Computed properties of CrVSe2Te2 (P-6m2)

The starting structure is that of WSe2 (P6_3/mmc), with W replaced by equal parts of Cr and V and half of the Se replaced by Te in one ordered arrangement.

The geometry is from rev-vdW-DF2 (VASP, 500 eV cutoff) under symmetry constraints.

Computing times, on virtual CPUs of a shared server
Method | k-points | One run
rev-vdW-DF2 (VASP) | 13×13×3 | 6.4 min on 12 CPUs
One run is the wall time to compute the 6-atom cell from scratch, at fixed geometry with those k-points, plus any analysis of its bands, orbitals and charges, which differs between methods.

The density of states is a broadened average over interpolated bands, and can be 20% or more from the value at the Fermi level itself. The spins were started parallel, and another order may lie lower.

The crystal is hexagonal, P-6m2 (No. 187), with a = 3.362 Å, c = 13.301 Å. Its sites are V 1f (2/3, 1/3, 1/2); Cr 1c (1/3, 2/3, 0); Se 2i (2/3, 1/3, 0.1147); Te 2h (1/3, 2/3, 0.3620).

Formation energy (eV/atom): rev-vdW-DF2 gives −0.328
Spin moment per atom (μB): rev-vdW-DF2 gives 0.17
Volume per atom (Å³): rev-vdW-DF2 gives 21.69
Density of states at E_F (states/eV per atom): rev-vdW-DF2 gives 0.53

It has no band gap in rev-vdW-DF2, and the states at the Fermi level are mainly V d and Cr d. Local-orbital PBE in the program SIESTA disagrees on the density of states at E_F, giving 0.85 states/eV per atom.